Crystal record: BaCuO2 (P3121)

The starting structure is a calculated one from the Alexandria database (agm002169483).

How was it computed?
Structure relaxed by r2SCAN in our DFT code. Also run on that structure: the hybrid HSE06 (our DFT code). Relaxed separately: PBEsol (our DFT code) and the machine-learned potential MACE-MPA-0.

Computing times, on virtual CPUs of a shared AMD EPYC server
Method | k-points | One run
r2SCAN (our DFT code) | 6×6×4 | 76 s on 1 CPU
r2SCAN (VASP) | 6×6×4 | not given
PBEsol (our DFT code) | 6×6×4 | 39 s on 1 CPU
OFR2 (VASP) | 6×6×4 | not given
r2SCAN+rVV10 (our DFT code) | 6×6×4 | 48 s on 1 CPU
HSE06 (our DFT code) | 6×6×4 | 97 s on 4 CPUs
MACE-MPA-0 | n/a | under 1 s on 1 CPU
PBEsol+DMFT (w2dynamics) | 8×8×6 | not given
One run is the wall time to compute the 12-atom cell from scratch, at fixed geometry with those k-points, plus any analysis of its bands, orbitals and charges, which differs between methods. DMFT's k-points and times are for primitive cells, which can have fewer atoms, and one run covers its bands and all the iterations of its loop.

HSE06 tends to make a metal's bands too wide and its moments too large, so a GGA is often nearer to measurement. The density of states is a broadened average over interpolated bands, and can be 20% or more from the value at the Fermi level itself.

Where are the atoms?
Trigonal, P3121 (No. 152), with a = 5.691 Å, c = 6.942 Å
O 6c (0.6875, 0.1532, 0.033)
Cu 3b (0, 0.3882, 0.167)
Ba 3a (0.3479, 0, 1/3)

What is known of its stability?
At 0 K, PBEsol finds no imaginary vibration at the zone centre.

What does the calculation predict?
Formation energy (eV/atom): r2SCAN gives −1.755, PBEsol gives −1.632, MACE-MPA-0 gives −1.705
Volume per atom (Å³): r2SCAN gives 16.22, PBEsol gives 15.85, MACE-MPA-0 gives 16.76
Bulk modulus (GPa): PBEsol gives 84, MACE-MPA-0 gives 75
Density of states within 0.4 eV of E_F (states/eV per atom): r2SCAN gives 0.52, HSE06 gives 0.35, PBEsol gives 0.59
Shear modulus (GPa): PBEsol gives 30, MACE-MPA-0 gives 32
Debye temperature from elasticity (K): PBEsol gives 296, MACE-MPA-0 gives 305
Highest phonon at Γ (cm⁻¹): PBEsol gives 582, MACE-MPA-0 gives 543

It has no band gap in r2SCAN, and the states at the Fermi level are mainly O p and Cu d. It has none in HSE06 either. Dynamical mean-field theory (PBEsol+DMFT in w2dynamics; U = 9.4 eV and J = 0.98 eV on Cu d; a static U of 8 eV on O p) describes the paramagnet at 600 K. Such results depend on U and J, and a gap is typically 0.6 eV off. The paramagnet is an insulator, whose states are 52% Cu d just below the gap and 70% just above. It has a gap of about 2.0 eV and unscreened d moments of up to 0.8 μB.